Relaxed structures: ScIrCoGe

In ScIrCoGe at 15 GPa, every Ir atom was replaced by Ni or Rh. Each began in the structure of ScIrCoGe, and the atoms and the lattice relaxed at 15 GPa within its symmetry.

ScIrCoGe (F-43m), at 15 GPa, spin-polarized, relaxed in LDA (VASP):
{"group": "F-43m", "cell": {"a": 5.91}, "sites": [["Co", "4c", 0.25, 0.25, 0.25], ["Ge", "4b", 0, 0, 0.5], ["Ir", "4d", 0.25, 0.25, 0.75], ["Sc", "4a", 0, 0, 0]]}

ScIrCoGe (F-43m), at 15 GPa, spin-polarized, relaxed in MS-B86bl (VASP):
{"group": "F-43m", "cell": {"a": 5.986}, "sites": [["Co", "4c", 0.25, 0.25, 0.25], ["Ge", "4b", 0, 0, 0.5], ["Ir", "4d", 0.25, 0.25, 0.75], ["Sc", "4a", 0, 0, 0]]}

ScNiCoGe (F-43m), at 15 GPa, relaxed in r2SCAN (VASP):
{"group": "F-43m", "cell": {"a": 5.789}, "sites": [["Co", "4c", 0.25, 0.25, 0.25], ["Ge", "4b", 0, 0, 0.5], ["Ni", "4d", 0.25, 0.25, 0.75], ["Sc", "4a", 0, 0, 0]]}

ScNiCoGe (F-43m), at 15 GPa, relaxed in PBEsol (Quantum ESPRESSO):
{"group": "F-43m", "cell": {"a": 5.754}, "sites": [["Co", "4c", 0.25, 0.25, 0.25], ["Ge", "4b", 0, 0, 0.5], ["Ni", "4d", 0.25, 0.25, 0.75], ["Sc", "4a", 0, 0, 0]]}

ScNiCoGe (F-43m), at 15 GPa, relaxed in LDA (VASP):
{"group": "F-43m", "cell": {"a": 5.72}, "sites": [["Co", "4c", 0.25, 0.25, 0.25], ["Ge", "4b", 0, 0, 0.5], ["Ni", "4d", 0.25, 0.25, 0.75], ["Sc", "4a", 0, 0, 0]]}

ScNiCoGe (F-43m), at 15 GPa, relaxed in MS-B86bl (VASP):
{"group": "F-43m", "cell": {"a": 5.798}, "sites": [["Co", "4c", 0.25, 0.25, 0.25], ["Ge", "4b", 0, 0, 0.5], ["Ni", "4d", 0.25, 0.25, 0.75], ["Sc", "4a", 0, 0, 0]]}

ScRhCoGe (F-43m), at 15 GPa, spin-polarized, relaxed in r2SCAN (VASP):
{"group": "F-43m", "cell": {"a": 5.951}, "sites": [["Co", "4c", 0.25, 0.25, 0.25], ["Ge", "4b", 0, 0, 0.5], ["Rh", "4d", 0.25, 0.25, 0.75], ["Sc", "4a", 0, 0, 0]]}

ScRhCoGe (F-43m), at 15 GPa, spin-polarized, relaxed in PBEsol (Quantum ESPRESSO):
{"group": "F-43m", "cell": {"a": 5.894}, "sites": [["Co", "4c", 0.25, 0.25, 0.25], ["Ge", "4b", 0, 0, 0.5], ["Rh", "4d", 0.25, 0.25, 0.75], ["Sc", "4a", 0, 0, 0]]}

ScRhCoGe (F-43m), at 15 GPa, spin-polarized, relaxed in LDA (VASP):
{"group": "F-43m", "cell": {"a": 5.862}, "sites": [["Co", "4c", 0.25, 0.25, 0.25], ["Ge", "4b", 0, 0, 0.5], ["Rh", "4d", 0.25, 0.25, 0.75], ["Sc", "4a", 0, 0, 0]]}

ScRhCoGe (F-43m), at 15 GPa, spin-polarized, relaxed in MS-B86bl (VASP):
{"group": "F-43m", "cell": {"a": 5.957}, "sites": [["Co", "4c", 0.25, 0.25, 0.25], ["Ge", "4b", 0, 0, 0.5], ["Rh", "4d", 0.25, 0.25, 0.75], ["Sc", "4a", 0, 0, 0]]}
